Relaxed structures: AgAl6

In AgAl6, a fraction x of the Ag atoms was replaced by Cu. Every composition used one cell of 14 atoms with 2 of these sites, and the atoms and the lattice relaxed.

AgAl6 (C2/m), relaxed in PBEsol (VASP):
{"group": "C2/m", "cell": {"a": 4.985, "b": 2.854, "c": 16.042, "beta": 95.77}, "sites": [["Ag", "2a", 0, 0, 0], ["Al", "4i", 0.0731, 0.5, 0.7163], ["Al", "4i", 0.1424, 0, 0.4275], ["Al", "4i", 0.2131, 0.5, 0.1407]]}

CuAl6 (C2/m), relaxed in PBEsol (VASP):
{"group": "C2/m", "cell": {"a": 4.916, "b": 2.816, "c": 15.642, "beta": 95.96}, "sites": [["Al", "4i", 0.0755, 0.5, 0.7239], ["Al", "4i", 0.1415, 0, 0.4249], ["Al", "4i", 0.2088, 0.5, 0.1274], ["Cu", "2a", 0, 0, 0]]}
